Tetragonal Th3Pb2 from first principles

This crystal was derived from Th3Ge2 (P4/mbm) by replacing Ge by Pb.

Structure relaxed by r2SCAN in our DFT code. Also run on that structure: all-electron LDA (FLEUR). Relaxed separately: PBEsol (our DFT code) and the machine-learned potential SevenNet-l3i5.

Computing times, on virtual CPUs of a shared Intel Xeon (Granite Rapids) server
Method | k-points | One run
r2SCAN (our DFT code) | 4×4×8 | 4.7 min on 1 CPU
r2SCAN (VASP) | 4×4×8 | not given
PBEsol (our DFT code) | 4×4×8 | 2.1 min on 1 CPU
LDA (FLEUR) | 4×4×8 | not given
r2SCAN+SOC (our DFT code) | 4×4×8 | 2 min on 16 CPUs
SevenNet-l3i5 | n/a | under 1 s on 1 CPU
One run is the wall time to compute the 10-atom cell from scratch, at fixed geometry with those k-points, plus any analysis of its bands, orbitals and charges, which differs between methods.

The density of states is a broadened average over interpolated bands, and can be 20% or more from the value at the Fermi level itself.

The crystal is tetragonal (P4/mbm). Its primitive cell in POSCAR format:
Th3Pb2
1.0
-8.5677 0 0
0 -8.5677 0
0 0 4.3267
Pb Th
4 6
Direct
0.6323 0.1323 0
0.8677 0.6323 0
0.1323 0.3677 0
0.3677 0.8677 0
0.6701 0.8299 0.5
0.8299 0.3299 0.5
0.3299 0.1701 0.5
0.1701 0.6701 0.5
0.5 0.5 0
0 0 0

Property | r2SCAN | PBEsol | SevenNet-l3i5 | LDA
Formation energy (eV/atom) | −0.431 | −0.314 | −0.273 | n/a
Volume per atom (Å³) | 31.76 | 30.48 | 32.13 | n/a
Bulk modulus (GPa) | n/a | 80 | 73 | n/a
Density of states at E_F (states/eV per atom) | 0.89 | 0.95 | n/a | 1.01
Shear modulus (GPa) | n/a | 39 | 21 | n/a
Debye temperature from elasticity (K) | n/a | 190 | 143 | n/a
Highest phonon at Γ (cm⁻¹) | n/a | 142 | 122 | n/a

It has no band gap in r2SCAN, and the states at the Fermi level are mainly Th d.

At 0 K, PBEsol finds no imaginary vibration at the zone centre.